Relaxed structures: Au2Cu2SnBi

In Au2Cu2SnBi, one Au atom in 10 (next to 1 Au, 4 Bi, 4 Cu and 1 Sn) was replaced by Ni, Zn or Ag. All runs used one cell of 30 atoms, in which the atoms and the lattice relaxed.

Au2Cu2SnBi (I4mm), relaxed in PBEsol:
{"group": "I4mm", "cell": {"a": 4.177, "c": 12.879}, "sites": [["Au", "2a", 0, 0, 0.1253], ["Au", "2a", 0, 0, 0.8785], ["Bi", "2a", 0, 0, 0.6571], ["Cu", "4b", 0, 0.5, 0.4978], ["Sn", "2a", 0, 0, 0.3435]]}

Au2Cu2SnBi (I4mm), relaxed in HSE06:
{"group": "I4mm", "cell": {"a": 4.216, "c": 13.02}, "sites": [["Au", "2a", 0, 0, 0.1269], ["Au", "2a", 0, 0, 0.8771], ["Bi", "2a", 0, 0, 0.6573], ["Cu", "4b", 0, 0.5, 0.498], ["Sn", "2a", 0, 0, 0.3428]]}

Au2Cu2SnBi (I4mm), relaxed in HSE12s:
{"group": "I4mm", "cell": {"a": 4.212, "c": 13.083}, "sites": [["Au", "2a", 0, 0, 0.1275], ["Au", "2a", 0, 0, 0.8765], ["Bi", "2a", 0, 0, 0.6577], ["Cu", "4b", 0, 0.5, 0.498], ["Sn", "2a", 0, 0, 0.3422]]}

Ni substituting for Au (next to 1 Au, 4 Bi, 4 Cu and 1 Sn) in Au2Cu2SnBi (I4mm), 1 in 10, relaxed in r2SCAN:
{"group": "I4", "cell": {"a": 9.383, "c": 12.881}, "sites": [["Au", "2a", 0, 0, 0.2587], ["Au", "8c", 0.1018, 0.698, 0.0244], ["Au", "8c", 0.1068, 0.7076, 0.7845], ["Bi", "2a", 0, 0, 0.0388], ["Bi", "8c", 0.0848, 0.7244, 0.5607], ["Cu", "4b", 0, 0.5, 0.3952], ["Cu", "8c", 0.1007, 0.1807, 0.3955], ["Cu", "8c", 0.1125, 0.236, 0.9028], ["Ni", "2a", 0, 0, 0.5259], ["Sn", "2a", 0, 0, 0.7354], ["Sn", "8c", 0.0915, 0.7001, 0.2409]]}

Ni substituting for Au (next to 1 Au, 4 Bi, 4 Cu and 1 Sn) in Au2Cu2SnBi (I4mm), 1 in 10, relaxed in PBEsol:
{"group": "I4", "cell": {"a": 9.233, "c": 12.973}, "sites": [["Au", "2a", 0, 0, 0.2641], ["Au", "8c", 0.0995, 0.6974, 0.0238], ["Au", "8c", 0.1055, 0.7044, 0.7825], ["Bi", "2a", 0, 0, 0.0453], ["Bi", "8c", 0.0898, 0.721, 0.5615], ["Cu", "4b", 0, 0.5, 0.3966], ["Cu", "8c", 0.0985, 0.1852, 0.3977], ["Cu", "8c", 0.1104, 0.227, 0.9012], ["Ni", "2a", 0, 0, 0.5251], ["Sn", "2a", 0, 0, 0.7346], ["Sn", "8c", 0.0945, 0.6989, 0.2389]]}

Ni substituting for Au (next to 1 Au, 4 Bi, 4 Cu and 1 Sn) in Au2Cu2SnBi (I4mm), 1 in 10, relaxed in HSE06:
{"group": "I4", "cell": {"a": 9.296, "c": 13.157}, "sites": [["Au", "2a", 0, 0, 0.5286], ["Au", "8c", 0.0968, 0.3018, 0.7736], ["Au", "8c", 0.1053, 0.3019, 0.0216], ["Bi", "2a", 0, 0, 0.7447], ["Bi", "8c", 0.0907, 0.2792, 0.2401], ["Cu", "4b", 0, 0.5, 0.4014], ["Cu", "8c", 0.0983, 0.809, 0.4004], ["Cu", "8c", 0.1003, 0.7974, 0.9016], ["Ni", "2a", 0, 0, 0.271], ["Sn", "2a", 0, 0, 0.0698], ["Sn", "8c", 0.1006, 0.3028, 0.5602]]}

Ni substituting for Au (next to 1 Au, 4 Bi, 4 Cu and 1 Sn) in Au2Cu2SnBi (I4mm), 1 in 10, relaxed in HSE12s:
{"group": "I4", "cell": {"a": 9.29, "c": 13.212}, "sites": [["Au", "2a", 0, 0, 0.5294], ["Au", "8c", 0.0968, 0.3017, 0.7729], ["Au", "8c", 0.1047, 0.3019, 0.0223], ["Bi", "2a", 0, 0, 0.7448], ["Bi", "8c", 0.0899, 0.2782, 0.24], ["Cu", "4b", 0, 0.5, 0.4012], ["Cu", "8c", 0.0985, 0.8089, 0.4007], ["Cu", "8c", 0.1008, 0.7971, 0.9015], ["Ni", "2a", 0, 0, 0.2687], ["Sn", "2a", 0, 0, 0.0699], ["Sn", "8c", 0.1008, 0.3027, 0.5605]]}

Zn substituting for Au (next to 1 Au, 4 Bi, 4 Cu and 1 Sn) in Au2Cu2SnBi (I4mm), 1 in 10, relaxed in r2SCAN:
{"group": "I4", "cell": {"a": 9.477, "c": 12.756}, "sites": [["Au", "2a", 0, 0, 0.281], ["Au", "8c", 0.0989, 0.6991, 0.027], ["Au", "8c", 0.1036, 0.7007, 0.778], ["Bi", "2a", 0, 0, 0.0569], ["Bi", "8c", 0.1024, 0.6991, 0.5521], ["Cu", "4b", 0, 0.5, 0.3954], ["Cu", "8c", 0.095, 0.1932, 0.8969], ["Cu", "8c", 0.0968, 0.199, 0.4016], ["Sn", "2a", 0, 0, 0.7409], ["Sn", "8c", 0.1009, 0.6999, 0.2478], ["Zn", "2a", 0, 0, 0.5171]]}

Zn substituting for Au (next to 1 Au, 4 Bi, 4 Cu and 1 Sn) in Au2Cu2SnBi (I4mm), 1 in 10, relaxed in PBEsol:
{"group": "I4", "cell": {"a": 9.34, "c": 12.833}, "sites": [["Au", "2a", 0, 0, 0.2836], ["Au", "8c", 0.0976, 0.699, 0.0266], ["Au", "8c", 0.1005, 0.7017, 0.7774], ["Bi", "2a", 0, 0, 0.0614], ["Bi", "8c", 0.1022, 0.7004, 0.5548], ["Cu", "4b", 0, 0.5, 0.396], ["Cu", "8c", 0.0959, 0.1918, 0.8983], ["Cu", "8c", 0.0987, 0.2024, 0.4008], ["Sn", "2a", 0, 0, 0.7371], ["Sn", "8c", 0.1007, 0.6999, 0.2455], ["Zn", "2a", 0, 0, 0.512]]}

Zn substituting for Au (next to 1 Au, 4 Bi, 4 Cu and 1 Sn) in Au2Cu2SnBi (I4mm), 1 in 10, relaxed in HSE06:
{"group": "I4", "cell": {"a": 9.43, "c": 12.972}, "sites": [["Au", "2a", 0, 0, 0.2818], ["Au", "8c", 0.098, 0.6993, 0.0282], ["Au", "8c", 0.1005, 0.7014, 0.7759], ["Bi", "2a", 0, 0, 0.0605], ["Bi", "8c", 0.1022, 0.6993, 0.5547], ["Cu", "4b", 0, 0.5, 0.3963], ["Cu", "8c", 0.0972, 0.1945, 0.898], ["Cu", "8c", 0.0996, 0.2016, 0.4009], ["Sn", "2a", 0, 0, 0.7387], ["Sn", "8c", 0.1001, 0.7007, 0.2448], ["Zn", "2a", 0, 0, 0.5163]]}

Zn substituting for Au (next to 1 Au, 4 Bi, 4 Cu and 1 Sn) in Au2Cu2SnBi (I4mm), 1 in 10, relaxed in HSE12s:
{"group": "I4", "cell": {"a": 9.426, "c": 13.027}, "sites": [["Au", "2a", 0, 0, 0.2814], ["Au", "8c", 0.0981, 0.6995, 0.0288], ["Au", "8c", 0.1002, 0.7013, 0.7753], ["Bi", "2a", 0, 0, 0.0608], ["Bi", "8c", 0.1022, 0.6992, 0.5551], ["Cu", "4b", 0, 0.5, 0.3965], ["Cu", "8c", 0.0976, 0.1951, 0.898], ["Cu", "8c", 0.0999, 0.2017, 0.4007], ["Sn", "2a", 0, 0, 0.7388], ["Sn", "8c", 0.0999, 0.7009, 0.2443], ["Zn", "2a", 0, 0, 0.5175]]}

Ag substituting for Au (next to 1 Au, 4 Bi, 4 Cu and 1 Sn) in Au2Cu2SnBi (I4mm), 1 in 10, relaxed in r2SCAN:
{"group": "I4", "cell": {"a": 9.485, "c": 12.802}, "sites": [["Ag", "2a", 0, 0, 0.5204], ["Au", "2a", 0, 0, 0.2885], ["Au", "8c", 0.0946, 0.7007, 0.7759], ["Au", "8c", 0.0964, 0.7003, 0.0283], ["Bi", "2a", 0, 0, 0.0613], ["Bi", "8c", 0.1028, 0.7002, 0.5511], ["Cu", "4b", 0, 0.5, 0.3974], ["Cu", "8c", 0.0976, 0.189, 0.8978], ["Cu", "8c", 0.101, 0.2093, 0.397], ["Sn", "2a", 0, 0, 0.7429], ["Sn", "8c", 0.1022, 0.7003, 0.248]]}

Ag substituting for Au (next to 1 Au, 4 Bi, 4 Cu and 1 Sn) in Au2Cu2SnBi (I4mm), 1 in 10, relaxed in PBEsol:
{"group": "I4", "cell": {"a": 9.334, "c": 12.901}, "sites": [["Ag", "2a", 0, 0, 0.5184], ["Au", "2a", 0, 0, 0.2884], ["Au", "8c", 0.095, 0.7009, 0.776], ["Au", "8c", 0.0963, 0.7003, 0.0271], ["Bi", "2a", 0, 0, 0.065], ["Bi", "8c", 0.1023, 0.7009, 0.5546], ["Cu", "4b", 0, 0.5, 0.3976], ["Cu", "8c", 0.0972, 0.1888, 0.8982], ["Cu", "8c", 0.1013, 0.2093, 0.3976], ["Sn", "2a", 0, 0, 0.7388], ["Sn", "8c", 0.1016, 0.7007, 0.245]]}

Ag substituting for Au (next to 1 Au, 4 Bi, 4 Cu and 1 Sn) in Au2Cu2SnBi (I4mm), 1 in 10, relaxed in HSE06:
{"group": "I4", "cell": {"a": 9.422, "c": 13.053}, "sites": [["Ag", "2a", 0, 0, 0.5217], ["Au", "2a", 0, 0, 0.2852], ["Au", "8c", 0.0956, 0.7005, 0.7749], ["Au", "8c", 0.0972, 0.7001, 0.0285], ["Bi", "2a", 0, 0, 0.0631], ["Bi", "8c", 0.1029, 0.6995, 0.5551], ["Cu", "4b", 0, 0.5, 0.3978], ["Cu", "8c", 0.0986, 0.1926, 0.898], ["Cu", "8c", 0.1016, 0.2074, 0.3979], ["Sn", "2a", 0, 0, 0.7411], ["Sn", "8c", 0.1004, 0.7016, 0.244]]}

Ag substituting for Au (next to 1 Au, 4 Bi, 4 Cu and 1 Sn) in Au2Cu2SnBi (I4mm), 1 in 10, relaxed in HSE12s:
{"group": "I4", "cell": {"a": 9.416, "c": 13.112}, "sites": [["Ag", "2a", 0, 0, 0.5226], ["Au", "2a", 0, 0, 0.284], ["Au", "8c", 0.0959, 0.7006, 0.7744], ["Au", "8c", 0.0975, 0.7, 0.029], ["Bi", "2a", 0, 0, 0.0629], ["Bi", "8c", 0.103, 0.6991, 0.5554], ["Cu", "4b", 0, 0.5, 0.3977], ["Cu", "8c", 0.0988, 0.1937, 0.898], ["Cu", "8c", 0.1016, 0.207, 0.398], ["Sn", "2a", 0, 0, 0.7414], ["Sn", "8c", 0.1, 0.7017, 0.2436]]}
